Relaxed structures: CdHg3Zn3Te7

One point defect at a time was put into CdHg3Zn3Te7: Te vacancy (site 2 of 7); Zn-on-Hg antisite (site 2 of 3); Hg vacancy (site 3 of 3). The perfect cell has 42 atoms. Its lattice was held, and the atoms relaxed.

A neutral Te vacancy (site 2 of 7) in CdHg3Zn3Te7 (R3m), 42-atom cell, relaxed in r2SCAN:
41
Lattice="-6.7504 -3.8974 0 0 -7.7947 0 2.2501 1.2991 25.8762" pbc="T T T"
Zn -6.658 -3.844 0.022
Te -6.61 -6.445 0.814
Te -2.136 -6.4 0.814
Te -4.396 -2.538 0.825
Zn -2.172 -6.434 3.505
Zn -4.425 -2.555 3.512
Zn 0.092 -2.561 3.505
Te -4.428 -5.15 4.348
Te 0.076 -5.157 4.348
Te -2.171 -1.254 4.313
Hg -4.506 -5.179 7.215
Hg 0.012 -5.21 7.215
Hg -2.214 -1.278 7.167
Te -4.484 -7.794 8.296
Te -2.241 -3.883 8.296
Te -0.004 -0.002 8.358
Hg -4.566 -7.822 11.131
Hg -2.307 -3.941 11.131
Hg -0.115 -0.066 11.235
Te -4.579 -2.644 12.209
Te -2.353 -6.512 12.304
Te -0.066 -2.679 12.304
Zn -4.69 -2.708 14.86
Zn -2.368 -6.469 15.001
Zn -0.036 -2.713 15.001
Te -2.361 -1.363 15.578
Te -0.089 -5.319 15.872
Te -4.651 -5.212 15.872
Hg -2.807 -1.621 18.312
Hg 0.18 -6.05 18.879
Hg 1.601 -0.716 18.879
Te -4.717 -7.679 19.416
Te -2.259 -4.143 19.416
Cd 0.252 0.146 21.884
Cd -4.323 -7.702 22.186
Cd -2.081 -3.79 22.186
Te -2.007 -6.442 23.159
Te -4.351 -2.512 23.228
Te 0.168 -2.415 23.159
Zn -2.086 -6.451 25.844
Zn 0.121 -2.478 25.844

A neutral Te vacancy (site 2 of 7) in CdHg3Zn3Te7 (R3m), 42-atom cell, relaxed in PBEsol:
41
Lattice="-6.6957 -3.8657 0 0 -7.7315 0 2.2319 1.2886 25.6161" pbc="T T T"
Te -6.55 -6.399 0.783
Te -2.121 -6.338 0.783
Te -4.37 -2.523 0.792
Zn -2.163 -6.383 3.455
Zn -4.399 -2.54 3.461
Zn 0.086 -2.548 3.455
Te -4.4 -5.113 4.307
Te 0.068 -5.12 4.307
Te -2.162 -1.248 4.262
Hg 0.012 -5.16 7.147
Hg -4.463 -5.141 7.147
Hg -2.204 -1.273 7.09
Te -4.446 -7.732 8.23
Te -2.223 -3.85 8.23
Te -0.007 -0.004 8.274
Hg -4.514 -7.751 11.043
Hg -2.274 -3.9 11.043
Hg -0.103 -0.06 11.111
Te -4.539 -2.621 12.106
Te -2.32 -6.454 12.207
Te -0.054 -2.648 12.207
Zn -4.656 -2.688 14.739
Zn -2.359 -6.425 14.886
Zn -0.048 -2.696 14.886
Te -2.355 -1.36 15.436
Te -0.096 -5.29 15.767
Te -4.629 -5.169 15.767
Hg -2.817 -1.627 18.153
Hg 0.165 -5.969 18.714
Hg 1.609 -0.738 18.714
Te -4.694 -7.614 19.252
Te -2.246 -4.124 19.252
Cd 0.285 0.165 21.408
Cd -4.279 -7.629 22.016
Cd -2.05 -3.757 22.016
Te -1.925 -6.416 22.877
Te 0.177 -2.325 22.877
Te -4.351 -2.512 22.958
Zn -2.056 -6.407 25.545
Zn 0.119 -2.443 25.545
Zn -4.386 -2.532 25.607

A neutral Zn-on-Hg antisite (site 2 of 3) in CdHg3Zn3Te7 (R3m), 42-atom cell, relaxed in r2SCAN:
42
Lattice="-6.7504 -3.8974 0 0 -7.7947 0 2.2501 1.2991 25.8762" pbc="T T T"
Zn -4.499 -7.795 0.141
Zn -2.25 -3.896 0.141
Zn -0.001 -0.001 0.148
Te -2.253 -6.493 0.954
Te -4.499 -2.597 0.954
Te 0.001 -2.602 0.954
Zn -2.253 -6.494 3.617
Zn -4.498 -2.597 3.617
Zn 0 -2.601 3.617
Te -4.509 -5.192 4.423
Te 0 -5.206 4.423
Te -2.242 -1.294 4.422
Hg -4.544 -5.171 7.256
Hg 0 -5.247 7.256
Hg -2.205 -1.273 7.256
Te -4.5 -7.795 8.279
Te -2.25 -3.897 8.279
Te 0 0 8.476
Hg -4.5 -7.795 11.097
Hg -2.25 -3.897 11.097
Zn 0 0 11.149
Te -2.146 -6.556 12.087
Te -4.605 -2.659 12.087
Te 0 -2.478 12.087
Zn -2.232 -6.506 14.742
Zn -4.518 -2.609 14.742
Zn 0 -2.578 14.742
Te -4.486 -5.205 15.54
Te 0 -5.18 15.54
Te -2.264 -1.307 15.54
Hg -4.493 -5.201 18.37
Hg 0 -5.188 18.37
Hg -2.257 -1.303 18.37
Te -4.5 -7.795 19.476
Te -2.251 -3.897 19.476
Te 0 0 19.456
Cd -4.5 -7.796 22.305
Cd -2.251 -3.897 22.305
Cd 0.001 0.001 22.285
Te -2.247 -6.498 23.365
Te -4.504 -2.6 23.37
Te 0 -2.595 23.365

A neutral Zn-on-Hg antisite (site 2 of 3) in CdHg3Zn3Te7 (R3m), 42-atom cell, relaxed in PBEsol:
42
Lattice="-6.6957 -3.8657 0 0 -7.7315 0 2.2319 1.2886 25.6161" pbc="T T T"
Zn -4.462 -7.732 0.139
Zn -2.232 -3.864 0.139
Zn -0.001 -0.001 0.147
Te -2.235 -6.44 0.94
Te -4.462 -2.576 0.94
Te 0.001 -2.581 0.94
Zn -2.236 -6.441 3.584
Zn -4.461 -2.575 3.584
Zn 0 -2.581 3.584
Te 0 -5.164 4.377
Te -4.472 -5.15 4.377
Te -2.224 -1.284 4.376
Hg 0.001 -5.198 7.185
Hg -4.501 -5.131 7.185
Hg -2.191 -1.265 7.184
Te -4.463 -7.731 8.199
Te -2.231 -3.865 8.199
Te 0.001 0 8.378
Hg -4.463 -7.732 10.993
Hg -2.232 -3.865 10.993
Zn 0 0 11.028
Te -2.13 -6.502 11.964
Te -4.567 -2.637 11.964
Te 0 -2.459 11.964
Zn -2.215 -6.453 14.601
Zn -4.481 -2.587 14.601
Zn 0 -2.558 14.601
Te -4.45 -5.163 15.386
Te -0.001 -5.139 15.386
Te -2.246 -1.297 15.386
Hg -4.456 -5.159 18.191
Hg 0 -5.146 18.191
Hg -2.238 -1.292 18.191
Te -4.464 -7.732 19.279
Te -2.232 -3.865 19.279
Te 0 0 19.258
Cd -4.464 -7.733 22.079
Cd -2.233 -3.865 22.079
Cd 0.001 0.001 22.059
Te -2.229 -6.445 23.122
Te -4.468 -2.579 23.128
Te 0 -2.573 23.122

A neutral Hg vacancy (site 3 of 3) in CdHg3Zn3Te7 (R3m), 42-atom cell, relaxed in r2SCAN:
41
Lattice="-6.7504 -3.8974 0 0 -7.7947 0 2.2501 1.2991 25.8762" pbc="T T T"
Zn -4.505 -7.797 0.224
Zn -2.253 -3.899 0.224
Zn -0.003 -0.001 0.224
Te -4.506 -10.394 1.018
Te -2.252 -6.497 1.017
Te -0.004 -2.602 1.018
Zn -4.557 -10.365 3.73
Zn -2.203 -6.468 3.73
Zn -0.004 -2.661 3.73
Te -4.505 -5.199 4.468
Te -2.255 -1.302 4.468
Te -0.005 -5.199 4.571
Hg -2.247 -9.089 7.417
Hg -4.494 -5.197 7.417
Te -4.752 -7.94 8.128
Te 0.004 -7.501 8.126
Te -1.994 -4.041 8.126
Hg -4.441 -7.761 10.866
Hg -2.305 -3.864 10.864
Hg 0.002 -0.064 10.864
Te -4.517 -10.381 12.059
Te -2.229 -6.483 12.06
Te 0.002 -2.619 12.059
Zn -2.259 -6.5 14.709
Zn -4.488 -2.603 14.709
Zn 0.002 -2.585 14.709
Te -4.499 -5.195 15.542
Te 0.002 -5.195 15.52
Te -2.248 -1.298 15.542
Hg -4.498 -5.195 18.379
Hg 0.003 -5.195 18.353
Hg -2.248 -1.298 18.379
Te -4.503 -7.796 19.49
Te 0.002 -7.789 19.488
Te -2.244 -3.899 19.488
Cd -4.502 -7.796 22.341
Cd -0.001 -7.794 22.339
Cd -2.25 -3.899 22.339
Te -2.251 -6.496 23.413
Te -4.501 -2.6 23.413
Te -0.002 -2.598 23.413

A neutral Hg vacancy (site 3 of 3) in CdHg3Zn3Te7 (R3m), 42-atom cell, relaxed in PBEsol:
41
Lattice="-6.6957 -3.8657 0 0 -7.7315 0 2.2319 1.2886 25.6161" pbc="T T T"
Zn -4.465 -7.732 0.233
Zn -2.236 -3.866 0.234
Zn -0.002 -0.003 0.234
Te -4.471 -10.308 1.024
Te -2.23 -6.442 1.023
Te -0.003 -2.584 1.024
Zn -4.527 -10.277 3.717
Zn -2.178 -6.412 3.716
Zn -0.004 -2.648 3.717
Te -4.468 -5.157 4.431
Te -2.236 -1.291 4.431
Te -0.005 -5.157 4.599
Hg -2.229 -9.015 7.351
Hg -4.458 -5.154 7.351
Te -4.744 -7.893 8.02
Te 0.004 -7.404 8.017
Te -1.946 -4.026 8.017
Hg -4.425 -7.709 10.745
Hg -2.267 -3.843 10.743
Hg 0.002 -0.041 10.743
Te -4.472 -10.303 11.914
Te -2.22 -6.436 11.914
Te 0.001 -2.587 11.914
Zn -2.241 -6.448 14.549
Zn -4.453 -2.583 14.549
Zn 0.001 -2.565 14.549
Te -4.463 -5.154 15.378
Te 0.001 -5.153 15.354
Te -2.231 -1.288 15.378
Hg -2.232 -9.018 18.192
Hg -4.462 -5.155 18.192
Hg 0.004 -5.152 18.165
Te -4.467 -7.733 19.294
Te 0.001 -7.725 19.287
Te -2.226 -3.868 19.287
Cd -4.465 -7.732 22.121
Cd 0 -7.73 22.111
Cd -2.231 -3.867 22.111
Te -2.231 -6.443 23.18
Te -4.464 -2.581 23.18
Te -0.003 -2.575 23.18
